Relaxed structures: TiSi

Films of TiSi with (010) faces were cut to different thicknesses. Each has the bulk's composition, and bare surfaces. The in-plane lattice was held at the bulk's, and all atoms relaxed.

TiSi (Cmmm), relaxed in PBEsol (Quantum ESPRESSO):
{"group": "Cmmm", "cell": {"a": 3.614, "b": 4.131, "c": 3.784}, "sites": [["Si", "2d", 0, 0, 0.5], ["Ti", "2b", 0, 0.5, 0]]}

The (010) surface of TiSi (Cmmm), 4.1 Å film, relaxed in PBEsol (Quantum ESPRESSO):
4
Lattice="3.6147 0 0 0 3.7829 0 0 0 15.0511" pbc="T T F"
Ti 1.807 0 6.486
Si 0 1.891 6.605
Si 1.807 1.891 8.446
Ti 0 0 8.565

The (010) surface of TiSi (Cmmm), 6.2 Å film, relaxed in PBEsol (Quantum ESPRESSO):
6
Lattice="3.6147 0 0 0 3.7829 0 0 0 17.1022" pbc="T T F"
Ti 1.807 0 6.493
Si 0 1.891 6.583
Ti 0 0 8.551
Si 1.807 1.891 8.551
Si 0 1.891 10.519
Ti 1.807 0 10.609

The (010) surface of TiSi (Cmmm), 8.2 Å film, relaxed in PBEsol (Quantum ESPRESSO):
8
Lattice="3.6147 0 0 0 3.7829 0 0 0 19.1533" pbc="T T F"
Ti 1.807 0 6.497
Si 0 1.891 6.603
Ti 0 0 8.542
Si 1.807 1.891 8.521
Ti 1.807 0 10.611
Si 0 1.891 10.632
Si 1.807 1.891 12.55
Ti 0 0 12.656

The (010) surface of TiSi (Cmmm), 10.3 Å film, relaxed in PBEsol (Quantum ESPRESSO):
10
Lattice="3.6147 0 0 0 3.7829 0 0 0 21.2044" pbc="T T F"
Ti 1.807 0 6.418
Si 0 1.891 6.536
Ti 0 0 8.487
Si 1.807 1.891 8.496
Ti 1.807 0 10.602
Si 0 1.891 10.602
Ti 0 0 12.717
Si 1.807 1.891 12.708
Si 0 1.891 14.669
Ti 1.807 0 14.786
